Tetragonal Ta2RhRu from first principles

Ta2RhRu was derived from Ta2RhCo (P4/mmm) by replacing Co by Ru.

How was it computed?
The geometry is from PBEsol (our DFT code, 420 eV cutoff) under symmetry constraints. Values from the hybrid HSE06 (our DFT code) follow a separate relaxation.

Computing times, on virtual CPUs of a shared AMD EPYC server
Method | k-points | One run
PBEsol (our DFT code) | 13×13×5 | 16 s on 1 CPU
r2SCAN (our DFT code) | 13×13×5 | 23 s on 1 CPU
HSE06 (our DFT code) | 11×11×4 | 34 s on 4 CPUs
One run is the wall time to compute the 4-atom cell from scratch, at fixed geometry with those k-points, plus any analysis of its bands, orbitals and charges, which differs between methods.

The plasma energy is the unscreened one, from the bands' slopes on the Fermi surface, which was sampled on a fine grid of its own, and not on the k-mesh. It is not the plasmon's energy, which is shifted by transitions between bands. Among metals that have been measured, Drude fits to optical data mostly come within 10% of such values for simple and noble metals. They are up to about 40% lower for transition metals and their compounds, and lower still for strongly correlated ones. The mean over directions is a root mean square. Spin-orbit coupling can matter with Ta: in tests on metals with 5d elements, it lowered the plasma energy by 5% typically and 17% at most. The product ρλ of resistivity and mean free path follows from the Fermi surface alone, which was sampled on a fine grid of its own, and not on the k-mesh. It assumes one mean free path λ for all electrons, and gives neither ρ nor λ by itself. The smaller it is, the less resistivity a thin film's or wire's surfaces add. As a guide to real films it is rough: among metals that have been measured, fits to resistivity against thickness match it for some, and are larger for most, at times tenfold. The mean over directions is a harmonic one. Spin-orbit coupling can matter with Ta: in tests on W and Pt, it raised ρλ by 10 to 25%. HSE06 tends to make a metal's bands too wide and its moments too large, so a GGA is often nearer to measurement.

Where are the atoms?
The crystal is tetragonal (P4/mmm). Its primitive cell in fractional coordinates:
a, b, c = 2.93, 2.93, 7.231 Å; α, β, γ = 90°, 90°, 90°
Ru 0.5 0.5 0
Rh 0.5 0.5 0.5
Ta 0 0 0.2427
Ta 0 0 0.7573

What is known of its stability?
At 0 K, PBEsol finds an imaginary vibration in a supercell of 200 atoms, which may only come from too few k-points, though PBEsol in the program Quantum ESPRESSO finds no imaginary vibration at the zone centre.

What does the calculation predict?
Property | PBEsol | HSE06
Formation energy (eV/atom) | −0.348 | −0.501
Volume per atom (Å³) | 15.52 | 15.69
Drude plasma energy (mean over directions), in eV | 6.27 | n/a
Resistivity times mean free path, ρλ (mean over directions), in 10⁻¹⁶ Ω m² | 6.57 | n/a

It has no band gap in PBEsol. It has none in HSE06 either.